Magnetic moments of Eu5Zn2Ga7 (Cmcm)

The starting structure is that of Eu5Ga9 (Cmcm), with the Ga on one of its sites replaced by Zn.

VASP relaxed the atoms and the lattice in PBE+U, with PBE PAW potentials (Zn, Ga_d, Eu), a 520 eV cutoff, Gaussian smearing of 0.1 eV, U = 6 eV on Eu f and 6×6×1 k-points along the computed cell's own vectors. The spins are collinear and spin–orbit coupling is left out, so no moment has an orbital part. An atom's moment is the part within a sphere round it, so the atoms' moments needn't add up to the cell's. In a test, a search of spin orders like the one below ended with antiparallel spins for three in four known antiferromagnets, and with parallel ones for seven in eight ferromagnets.

Computing times, on virtual CPUs of a shared Intel Xeon server
Method | k-points | Work | Runs | Total CPU time
PBE+U (VASP) | 6×6×1 | 1 cell of 28 atoms, relaxed | 5 | 110 h
A total includes any relaxation, mostly from another method's geometry, and further runs for band edges, spin states, other properties or references, whose cells and meshes can differ.

The PBE+U formation energy is against the pure elements, each relaxed by the same method, and has no fitted corrections. In a test on known compounds, such values lay typically 0.05 eV per atom from measured enthalpies, and over 0.18 in one case of ten. It doesn't show whether the crystal is stable against other compounds.

The crystal is orthorhombic (Cmcm). Its 28-atom cell in POSCAR format:
Eu5Zn2Ga7
1.0
2.3221 -5.5075 0
2.3221 5.5075 0
0 0 26.3464
Zn Ga Eu
4 14 10
Direct
0.9457 0.0543 0.4528
0.0543 0.9457 0.5472
0.9457 0.0543 0.0472
0.0543 0.9457 0.9528
0.4596 0.5404 0.6603
0.5404 0.4596 0.3397
0.4596 0.5404 0.8397
0.5404 0.4596 0.1603
0.869 0.131 0.6234
0.131 0.869 0.3766
0.869 0.131 0.8766
0.131 0.869 0.1234
0.3585 0.6415 0.4172
0.6415 0.3585 0.5828
0.3585 0.6415 0.0828
0.6415 0.3585 0.9172
0.4183 0.5817 0.25
0.5817 0.4183 0.75
0.355 0.645 0.5416
0.645 0.355 0.4584
0.355 0.645 0.9584
0.645 0.355 0.0416
0.8395 0.1605 0.3328
0.1605 0.8395 0.6672
0.8395 0.1605 0.1672
0.1605 0.8395 0.8328
0.8751 0.1249 0.75
0.1249 0.8751 0.25

Spin moments in μB, in the same order of atoms:
PBE+U: 0.00 0.00 0.00 0.00 −0.02 −0.02 −0.02 −0.02 −0.01 −0.01 −0.01 −0.01 −0.01 −0.01 −0.01 −0.01 0.01 0.01 6.73 6.73 6.73 6.73 6.74 6.74 6.74 6.74 6.75 6.75

Property | Method and value
Net spin moment of the 28-atom cell | PBE+U gives 71.51 μB
Formation energy | PBE+U gives −0.457 eV/atom
Volume | PBE+U gives 24.07 Å³ per atom

In PBE+U the state given has parallel spins, and no gap or one of under 0.1 eV. Its spins started with sizes of 7 μB on Eu. The crystal was first relaxed from a start with parallel spins, and one other pattern of signs was then tried at that geometry. The first state is the one given. The other had antiparallel spins that cancel, and lay 2 meV per atom of Eu above it. So small a difference leaves the true order open. The relaxation kept the symmetry of the atoms and their starting spins. Any distortions of under 0.02 Å were then averaged out.